Relaxed structures: RuIr

The outermost plane of Ir on both faces of a (110) film of RuIr was replaced by Ni, Ge or Ag. The film has 8 atoms in its cell. They relaxed, at the in-plane lattice that an earlier step gave it.

A (110) film of RuIr, about 8 Å thick ({100} on the underlying cubic axes), relaxed in PBEsol (GPAW):
8
Lattice="3.8022 0 0 0 3.7902 0 0 0 18.69" pbc="T T F"
Ru 1.901 0 6.574
Ir 0 1.895 6.592
Ru 1.901 1.895 8.323
Ir 0 0 8.365
Ir 0 1.895 10.325
Ru 1.901 0 10.367
Ir 0 0 12.098
Ru 1.901 1.895 12.116

A (110) film of RuIr, about 8 Å thick ({100} on the underlying cubic axes), with Ni for the outermost Ir, relaxed in PBEsol (GPAW):
8
Lattice="3.8022 0 0 0 3.7902 0 0 0 18.544" pbc="T T F"
Ru 1.901 0 6.565
Ni 0 1.895 6.66
Ir 0 0 8.326
Ru 1.901 1.895 8.258
Ir 0 1.895 10.218
Ru 1.901 0 10.286
Ni 0 0 11.884
Ru 1.901 1.895 11.979

A (110) film of RuIr, about 8 Å thick ({100} on the underlying cubic axes), with Ge for the outermost Ir, relaxed in PBEsol (GPAW):
8
Lattice="3.8022 0 0 0 3.7902 0 0 0 18.544" pbc="T T F"
Ge 0 1.895 6.437
Ru 1.901 0 6.457
Ru 1.901 1.895 8.344
Ir 0 0 8.369
Ru 1.901 0 10.2
Ir 0 1.895 10.175
Ge 0 0 12.107
Ru 1.901 1.895 12.087

A (110) film of RuIr, about 8 Å thick ({100} on the underlying cubic axes), with Ag for the outermost Ir, relaxed in PBEsol (GPAW):
8
Lattice="3.8022 0 0 0 3.7902 0 0 0 18.544" pbc="T T F"
Ag 0 1.895 6.234
Ru 1.901 0 6.556
Ru 1.901 1.895 8.298
Ir 0 0 8.378
Ru 1.901 0 10.246
Ir 0 1.895 10.167
Ru 1.901 1.895 11.988
Ag 0 0 12.31
